Relaxed structures: ScTaCo2Bi2

Films of ScTaCo2Bi2 were cut with (010), (100) or (110) faces. Each has the bulk's composition, and bare surfaces. Indices refer to the conventional cell of the ordered crystal (Pmn21). On the cubic axes of the simpler crystal in which Sc and Ta aren't told apart, (010) is of the type {110}, (100) is of the type {110} and (110) is of the type {310}. The in-plane lattice was held at the bulk's, and all atoms relaxed.

ScTaCo2Bi2 (Pmn21), relaxed in PBEsol:
{"group": "Pmn2_1", "cell": {"a": 4.283, "b": 8.581, "c": 6.068}, "sites": [["Bi", "2a", 0, 0.1218, 0.5014], ["Bi", "2a", 0, 0.6301, 0.4727], ["Co", "2a", 0, 0.3877, 0.7195], ["Co", "2a", 0, 0.859, 0.7554], ["Sc", "2a", 0, 0.1239, 0.001], ["Ta", "2a", 0, 0.6238, 0.9763]]}

ScTaCo2Bi2 (Pmn21), relaxed in r2SCAN+rVV10:
{"group": "Pmn2_1", "cell": {"a": 4.294, "b": 8.601, "c": 6.083}, "sites": [["Bi", "2a", 0, 0.1221, 0.5014], ["Bi", "2a", 0, 0.6297, 0.4726], ["Co", "2a", 0, 0.3879, 0.7193], ["Co", "2a", 0, 0.8581, 0.7559], ["Sc", "2a", 0, 0.1239, 0.0013], ["Ta", "2a", 0, 0.6239, 0.9758]]}

The (010) surface of ScTaCo2Bi2 (Pmn21), 8.6 Å film, relaxed in HSE06:
12
Lattice="6.0753 0 0 0 4.29 0 0 0 19.6551" pbc="T T F"
Bi 3.012 0 6.309
Co 1.276 2.145 6.689
Ta 5.981 0 6.787
Co 4.606 0 8.595
Sc 2.969 2.145 8.592
Bi 6.008 2.145 8.894
Bi 2.971 0 10.761
Sc 6.006 0 11.063
Co 1.569 2.145 11.06
Ta 2.944 2.145 12.868
Co 4.314 0 12.966
Bi 6.05 2.145 13.346

The (010) surface of ScTaCo2Bi2 (Pmn21), 8.6 Å film, relaxed in PBEsol:
12
Lattice="6.0683 0 0 0 4.2826 0 0 0 19.6551" pbc="T T F"
Bi 3.027 0 6.306
Co 1.286 2.141 6.717
Ta 6.014 0 6.786
Co 4.577 0 8.595
Sc 2.942 2.141 8.588
Bi 5.98 2.141 8.914
Bi 2.946 0 10.741
Sc 5.976 0 11.067
Co 1.543 2.141 11.06
Co 4.32 0 12.938
Ta 2.98 2.141 12.869
Bi 6.061 2.141 13.349

The (010) surface of ScTaCo2Bi2 (Pmn21), 8.6 Å film, relaxed in r2SCAN:
12
Lattice="6.1063 0 0 0 4.3101 0 0 0 19.6551" pbc="T T F"
Bi 3.042 0 6.283
Co 1.285 2.155 6.691
Ta 6.036 0 6.772
Co 4.62 0 8.585
Sc 2.969 2.155 8.577
Bi 6.024 2.155 8.902
Bi 2.971 0 10.753
Sc 6.022 0 11.078
Co 1.567 2.155 11.07
Ta 2.983 2.155 12.883
Co 4.338 0 12.964
Bi 6.095 2.155 13.372

The (010) surface of ScTaCo2Bi2 (Pmn21), 8.6 Å film, relaxed in r2SCAN+rVV10:
12
Lattice="6.0835 0 0 0 4.294 0 0 0 19.6551" pbc="T T F"
Bi 3.033 0 6.293
Co 1.282 2.147 6.697
Ta 6.015 0 6.777
Co 4.598 0 8.593
Sc 2.956 2.147 8.584
Bi 6.002 2.147 8.905
Bi 2.96 0 10.75
Sc 5.998 0 11.071
Co 1.556 2.147 11.062
Ta 2.973 2.147 12.879
Co 4.324 0 12.958
Bi 6.074 2.147 13.362

The (100) surface of ScTaCo2Bi2 (Pmn21), 8.6 Å film, relaxed in HSE06:
24
Lattice="8.5836 0 0 0 6.0753 0 0 0 19.4242" pbc="T T F"
Bi 3.23 5.738 6.223
Bi 7.503 6.03 6.186
Co 1.264 1.544 6.633
Sc 7.52 3.004 6.577
Co 5.232 1.362 6.727
Ta 3.225 2.794 6.787
Sc 1.094 0.083 8.482
Co 3.299 4.343 8.629
Co 7.384 4.649 8.574
Ta 5.332 5.995 8.579
Bi 5.462 2.96 8.744
Bi 0.989 3.129 8.723
Bi 7.594 0.091 10.701
Bi 3.121 5.998 10.68
Co 5.284 1.305 10.795
Co 1.199 1.611 10.85
Ta 3.252 2.957 10.845
Sc 7.489 3.121 10.942
Ta 5.358 5.831 12.637
Co 3.352 4.399 12.697
Co 7.32 4.582 12.791
Sc 1.063 6.042 12.847
Bi 5.353 2.7 13.201
Bi 1.08 2.992 13.238

The (100) surface of ScTaCo2Bi2 (Pmn21), 8.6 Å film, relaxed in PBEsol:
24
Lattice="8.5811 0 0 0 6.0683 0 0 0 19.4242" pbc="T T F"
Bi 3.228 5.745 6.228
Bi 7.495 6.029 6.216
Co 1.229 1.534 6.641
Sc 7.504 2.993 6.552
Co 5.234 1.373 6.735
Ta 3.23 2.792 6.778
Sc 1.095 0.078 8.485
Co 3.3 4.343 8.62
Co 7.393 4.637 8.571
Ta 5.33 5.985 8.588
Bi 0.981 3.121 8.721
Bi 5.465 2.955 8.75
Bi 7.6 0.087 10.703
Bi 3.116 5.989 10.674
Co 5.281 1.308 10.804
Ta 3.251 2.951 10.836
Co 1.188 1.603 10.853
Sc 7.486 3.113 10.939
Ta 5.351 5.826 12.646
Co 3.347 4.407 12.689
Co 7.353 4.568 12.783
Sc 1.077 6.027 12.872
Bi 5.353 2.711 13.196
Bi 1.086 2.995 13.208

The (100) surface of ScTaCo2Bi2 (Pmn21), 8.6 Å film, relaxed in r2SCAN+rVV10:
24
Lattice="8.6017 0 0 0 6.0835 0 0 0 19.4242" pbc="T T F"
Bi 3.238 5.753 6.214
Bi 7.513 6.036 6.19
Sc 7.527 2.999 6.541
Co 1.244 1.541 6.629
Co 5.245 1.368 6.728
Ta 3.236 2.8 6.775
Sc 1.097 0.083 8.478
Co 3.307 4.351 8.624
Co 7.405 4.656 8.573
Ta 5.344 6.003 8.585
Bi 5.479 2.965 8.743
Bi 0.983 3.132 8.718
Bi 7.618 0.09 10.706
Bi 3.123 6.007 10.681
Co 5.295 1.31 10.8
Ta 3.257 2.961 10.839
Co 1.197 1.614 10.851
Sc 7.504 3.125 10.946
Ta 5.366 5.842 12.649
Co 3.357 4.41 12.696
Co 7.357 4.583 12.795
Sc 1.075 6.04 12.884
Bi 5.364 2.712 13.21
Bi 1.089 2.994 13.234

The (110) surface of ScTaCo2Bi2 (Pmn21), 7.7 Å film, relaxed in HSE06:
24
Lattice="6.0753 0 0 0 9.5959 0 0 0 19.6975" pbc="T T F"
Bi 5.99 1.956 6.331
Sc 3.002 1.919 6.573
Co 4.387 6.534 6.781
Bi 2.679 4.756 7.329
Co 1.708 9.503 7.528
Ta 5.757 4.812 7.608
Bi 6.026 7.78 8.218
Co 4.543 3.03 8.418
Ta 2.988 7.594 8.536
Sc 0.081 0.93 9.319
Bi 3.128 0.981 9.338
Co 1.343 5.871 9.399
Co 4.381 8.508 10.298
Bi 0.091 3.802 10.36
Sc 3.119 3.853 10.378
Ta 6.025 6.785 11.161
Co 1.505 1.753 11.279
Bi 2.988 6.599 11.48
Ta 2.719 9.567 12.089
Co 4.745 4.876 12.169
Bi 5.717 0.028 12.369
Co 1.349 7.845 12.916
Sc 6.04 2.864 13.125
Bi 2.953 2.827 13.367

The (110) surface of ScTaCo2Bi2 (Pmn21), 7.7 Å film, relaxed in PBEsol:
24
Lattice="6.0683 0 0 0 9.5904 0 0 0 19.6975" pbc="T T F"
Bi 0.032 1.889 6.429
Sc 3.114 1.771 6.552
Co 4.291 6.57 6.824
Bi 2.661 4.7 7.276
Ta 5.745 4.857 7.623
Co 1.719 9.508 7.566
Bi 5.99 7.811 8.191
Co 4.527 2.986 8.368
Ta 2.962 7.597 8.562
Co 1.308 5.84 9.342
Sc 0.062 0.899 9.38
Bi 3.103 1.013 9.375
Bi 0.069 3.767 10.322
Sc 3.096 3.882 10.317
Co 4.342 8.531 10.356
Ta 5.996 6.774 11.136
Co 1.493 1.795 11.33
Bi 2.956 6.56 11.506
Co 4.753 4.863 12.132
Ta 2.711 9.514 12.075
Bi 5.696 0.08 12.421
Co 1.257 7.801 12.873
Sc 0.08 3.01 13.146
Bi 3.066 2.892 13.268

The (110) surface of ScTaCo2Bi2 (Pmn21), 7.7 Å film, relaxed in r2SCAN:
24
Lattice="6.1063 0 0 0 9.6506 0 0 0 19.6975" pbc="T T F"
Bi 6.07 1.925 6.362
Sc 3.06 1.869 6.534
Co 4.359 6.609 6.81
Bi 2.695 4.766 7.277
Co 1.731 9.558 7.537
Ta 5.792 4.867 7.615
Bi 6.046 7.849 8.199
Co 4.568 3.034 8.387
Ta 2.993 7.644 8.547
Sc 0.071 0.921 9.349
Bi 3.135 1.007 9.347
Co 1.323 5.883 9.358
Sc 3.125 3.889 10.348
Co 4.376 8.578 10.339
Bi 0.082 3.803 10.35
Ta 6.046 6.817 11.151
Co 1.515 1.777 11.311
Bi 2.993 6.612 11.498
Ta 2.739 9.595 12.083
Co 4.784 4.903 12.16
Bi 5.749 0.045 12.42
Co 1.306 7.852 12.887
Sc 0.007 2.942 13.163
Bi 3.017 2.886 13.335

The (110) surface of ScTaCo2Bi2 (Pmn21), 7.7 Å film, relaxed in r2SCAN+rVV10:
24
Lattice="6.0835 0 0 0 9.6139 0 0 0 19.6975" pbc="T T F"
Bi 6.055 1.911 6.379
Sc 3.055 1.85 6.531
Co 4.343 6.592 6.807
Bi 2.688 4.745 7.285
Co 1.724 9.518 7.535
Ta 5.775 4.848 7.615
Bi 6.022 7.819 8.21
Co 4.548 3.018 8.389
Ta 2.981 7.614 8.546
Bi 3.116 1.004 9.348
Sc 0.062 0.919 9.356
Co 1.32 5.857 9.358
Bi 0.074 3.789 10.35
Sc 3.104 3.874 10.342
Co 4.361 8.549 10.339
Ta 6.023 6.792 11.152
Co 1.506 1.775 11.309
Bi 2.98 6.587 11.487
Ta 2.733 9.558 12.082
Co 4.766 4.889 12.163
Bi 5.73 0.048 12.412
Co 1.301 7.815 12.89
Sc 0.013 2.943 13.167
Bi 3.014 2.882 13.318
